Relaxed structures: TaW3SSe7

A uniaxial stress strained TaW3SSe7 along [11-20]. Positive strain is tensile. The atoms and the rest of the lattice relaxed, so that the only stress is the imposed one.

TaW3SSe7 (P3m1), relaxed in rev-vdW-DF2 (Quantum ESPRESSO):
{"group": "P3m1", "cell": {"a": 3.321, "c": 25.899}, "sites": [["S", "1a", 0, 0, 0.188], ["Se", "1a", 0, 0, 0.0644], ["Se", "1a", 0, 0, 0.5577], ["Se", "1a", 0, 0, 0.6907], ["Se", "1c", "2/3", "1/3", 0.3071], ["Se", "1c", "2/3", "1/3", 0.4366], ["Se", "1c", "2/3", "1/3", 0.8119], ["Se", "1c", "2/3", "1/3", 0.9414], ["Ta", "1c", "2/3", "1/3", 0.6242], ["W", "1a", 0, 0, 0.3719], ["W", "1a", 0, 0, 0.8767], ["W", "1c", "2/3", "1/3", 0.1296]]}

TaW3SSe7 (P3m1), -0.5% uniaxial strain along [11-20], relaxed in r2SCAN+D3(BJ) (VASP):
{"group": "Cm", "cell": {"a": 5.758, "b": 3.304, "c": 25.864, "beta": 90.0}, "sites": [["S", "2a", 0.0006, 0, 0.8126], ["Se", "2a", 0.0006, 0, 0.9352], ["Se", "2a", 0.0006, 0, 0.4417], ["Se", "2a", 0.0006, 0, 0.3098], ["Se", "2a", 0.3327, 0, 0.0592], ["Se", "2a", 0.3327, 0, 0.1875], ["Se", "2a", 0.3327, 0, 0.6922], ["Se", "2a", 0.3327, 0, 0.5639], ["Ta", "2a", 0.3336, 0, 0.3758], ["W", "2a", 0.3336, 0, 0.8706], ["W", "2a", 0.4997, 0.5, 0.1233], ["W", "2a", 0.4998, 0.5, 0.628]]}

TaW3SSe7 (P3m1), -0.5% uniaxial strain along [11-20], relaxed in rev-vdW-DF2 (Quantum ESPRESSO):
{"group": "Cm", "cell": {"a": 5.759, "b": 3.305, "c": 25.919, "beta": 90.0}, "sites": [["S", "2a", 0.0006, 0, 0.812], ["Se", "2a", 0.0005, 0, 0.9356], ["Se", "2a", 0.0006, 0, 0.3093], ["Se", "2a", 0.0006, 0, 0.4424], ["Se", "2a", 0.3327, 0, 0.0586], ["Se", "2a", 0.3328, 0, 0.1882], ["Se", "2a", 0.3328, 0, 0.5634], ["Se", "2a", 0.3328, 0, 0.6929], ["Ta", "2a", 0.3335, 0, 0.3759], ["W", "2a", 0.3335, 0, 0.8704], ["W", "2a", 0.4998, 0.5, 0.1234], ["W", "2a", 0.4999, 0.5, 0.6281]]}

TaW3SSe7 (P3m1), -1% uniaxial strain along [11-20], relaxed in r2SCAN+D3(BJ) (VASP):
{"group": "Cm", "cell": {"a": 5.765, "b": 3.287, "c": 25.882, "beta": 90.0}, "sites": [["S", "2a", 0.0012, 0, 0.8126], ["Se", "2a", 0.0011, 0, 0.9353], ["Se", "2a", 0.0011, 0, 0.3098], ["Se", "2a", 0.0011, 0, 0.4418], ["Se", "2a", 0.3321, 0, 0.0592], ["Se", "2a", 0.3322, 0, 0.1876], ["Se", "2a", 0.3322, 0, 0.5638], ["Se", "2a", 0.3322, 0, 0.6922], ["Ta", "2a", 0.3337, 0, 0.3758], ["W", "2a", 0.3338, 0, 0.8706], ["W", "2a", 0.4996, 0.5, 0.1234], ["W", "2a", 0.4996, 0.5, 0.628]]}

TaW3SSe7 (P3m1), -1% uniaxial strain along [11-20], relaxed in rev-vdW-DF2 (Quantum ESPRESSO):
{"group": "Cm", "cell": {"a": 5.766, "b": 3.288, "c": 25.938, "beta": 90.0}, "sites": [["S", "2a", 0.0011, 0, 0.8119], ["Se", "2a", 0.0011, 0, 0.9357], ["Se", "2a", 0.0011, 0, 0.3092], ["Se", "2a", 0.0011, 0, 0.4424], ["Se", "2a", 0.3322, 0, 0.0586], ["Se", "2a", 0.3322, 0, 0.1883], ["Se", "2a", 0.3322, 0, 0.5633], ["Se", "2a", 0.3322, 0, 0.6929], ["Ta", "2a", 0.3336, 0, 0.3759], ["W", "2a", 0.3337, 0, 0.8704], ["W", "2a", 0.4997, 0.5, 0.1234], ["W", "2a", 0.4997, 0.5, 0.6281]]}

TaW3SSe7 (P3m1), -1.5% uniaxial strain along [11-20], relaxed in r2SCAN+D3(BJ) (VASP):
{"group": "Cm", "cell": {"a": 5.772, "b": 3.271, "c": 25.899, "beta": 90.0}, "sites": [["S", "2a", 0.0017, 0, 0.8125], ["Se", "2a", 0.0016, 0, 0.9353], ["Se", "2a", 0.0017, 0, 0.3097], ["Se", "2a", 0.0017, 0, 0.4418], ["Se", "2a", 0.3316, 0, 0.0591], ["Se", "2a", 0.3316, 0, 0.1877], ["Se", "2a", 0.3317, 0, 0.5637], ["Se", "2a", 0.3317, 0, 0.6922], ["Ta", "2a", 0.3339, 0, 0.3758], ["W", "2a", 0.334, 0, 0.8706], ["W", "2a", 0.4994, 0.5, 0.1234], ["W", "2a", 0.4995, 0.5, 0.628]]}

TaW3SSe7 (P3m1), -1.5% uniaxial strain along [11-20], relaxed in rev-vdW-DF2 (Quantum ESPRESSO):
{"group": "Cm", "cell": {"a": 5.773, "b": 3.271, "c": 25.958, "beta": 90.0}, "sites": [["S", "2a", 0.0017, 0, 0.8119], ["Se", "2a", 0.0016, 0, 0.9357], ["Se", "2a", 0.0017, 0, 0.3092], ["Se", "2a", 0.0017, 0, 0.4425], ["Se", "2a", 0.3316, 0, 0.0586], ["Se", "2a", 0.3316, 0, 0.1883], ["Se", "2a", 0.3317, 0, 0.5632], ["Se", "2a", 0.3317, 0, 0.6929], ["Ta", "2a", 0.3337, 0, 0.3759], ["W", "2a", 0.3338, 0, 0.8704], ["W", "2a", 0.4995, 0.5, 0.1234], ["W", "2a", 0.4996, 0.5, 0.628]]}

TaW3SSe7 (P3m1), -1.5% uniaxial strain along [11-20], other dimensions held, relaxed in r2SCAN+D3(BJ) (VASP):
{"group": "Cm", "cell": {"a": 5.751, "b": 3.271, "c": 25.847, "beta": 90.0}, "sites": [["S", "2a", 0.001, 0, 0.8124], ["Se", "2a", 0.001, 0, 0.9356], ["Se", "2a", 0.001, 0, 0.442], ["Se", "2a", 0.001, 0, 0.3095], ["Se", "2a", 0.3323, 0, 0.0588], ["Se", "2a", 0.3323, 0, 0.1878], ["Se", "2a", 0.3323, 0, 0.6925], ["Se", "2a", 0.3323, 0, 0.5636], ["Ta", "2a", 0.3334, 0, 0.3758], ["W", "2a", 0.3335, 0, 0.8706], ["W", "2a", 0.4999, 0.5, 0.1233], ["W", "2a", 0.5, 0.5, 0.6281]]}

TaW3SSe7 (P3m1), -1.5% uniaxial strain along [11-20], other dimensions held, relaxed in rev-vdW-DF2 (Quantum ESPRESSO):
{"group": "Cm", "cell": {"a": 5.752, "b": 3.271, "c": 25.898, "beta": 90.0}, "sites": [["S", "2a", 0.0012, 0, 0.8118], ["Se", "2a", 0.0011, 0, 0.936], ["Se", "2a", 0.0012, 0, 0.4427], ["Se", "2a", 0.0012, 0, 0.309], ["Se", "2a", 0.3321, 0, 0.0583], ["Se", "2a", 0.3321, 0, 0.1885], ["Se", "2a", 0.3322, 0, 0.6931], ["Se", "2a", 0.3322, 0, 0.5629], ["Ta", "2a", 0.3335, 0, 0.3759], ["W", "2a", 0.3336, 0, 0.8705], ["W", "2a", 0.4998, 0.5, 0.1234], ["W", "2a", 0.4999, 0.5, 0.628]]}
